Crystal record: CuBiAsI (Cc)

CuBiAsI was derived from CuInAsI (Cc; itself made from CuInSe2 by substitution) by replacing In by Bi.

The geometry is from PBEsol (GPAW, 550 eV cutoff) under symmetry constraints. Values from the machine-learned potential MACE-MPA-0 follow a separate relaxation.

Computing times, on virtual CPUs of a shared server
Method | k-points | One run
PBEsol (GPAW) | 7×7×6 | 2 min on 8 CPUs
MACE-MPA-0 | n/a | under 1 s on 1 CPU
One run is the wall time to compute the 8-atom cell from scratch, at fixed geometry with those k-points, plus any analysis of its bands, orbitals and charges, which differs between methods.

The cell's proportions changed by 27% as it relaxed. The density of states is a broadened average over interpolated bands, and can be 20% or more from the value at the Fermi level itself. The orbitals' densities at the program's own Fermi level add up to more than the PBEsol density of states. Two such values in three are over 10% too low, and some by half. The formation energy's elemental references include the I2 molecule.

{"space_group": "Cc (No. 9)", "abc_angstrom": [9.953, 7.961, 7.192], "angles": [90, 124.85, 90], "sites": [["Cu", "4a", 0.1079, 0.6756, 0.0139], ["As", "4a", 0.3201, 0.1559, 0.8088], ["Bi", "4a", 0.1306, 0.0481, 0.9516], ["I", "4a", 0.1914, 0.3822, 0.2257]]}

Formation energy (eV/atom): PBEsol gives −0.034, MACE-MPA-0 gives −0.075
Volume per atom (Å³): PBEsol gives 29.23, MACE-MPA-0 gives 31.24
Bulk modulus (GPa): MACE-MPA-0 gives 26
Density of states at E_F (states/eV per atom): PBEsol gives 0.13

It has no band gap in PBEsol, and the states at the Fermi level are mainly Cu d, I p and Bi p. Local-orbital RPBE in the program SIESTA disagrees on the volume per atom, giving 33.86 Å³.

At 0 K, MACE-MPA-0 finds no imaginary vibration in a supercell of 64 atoms.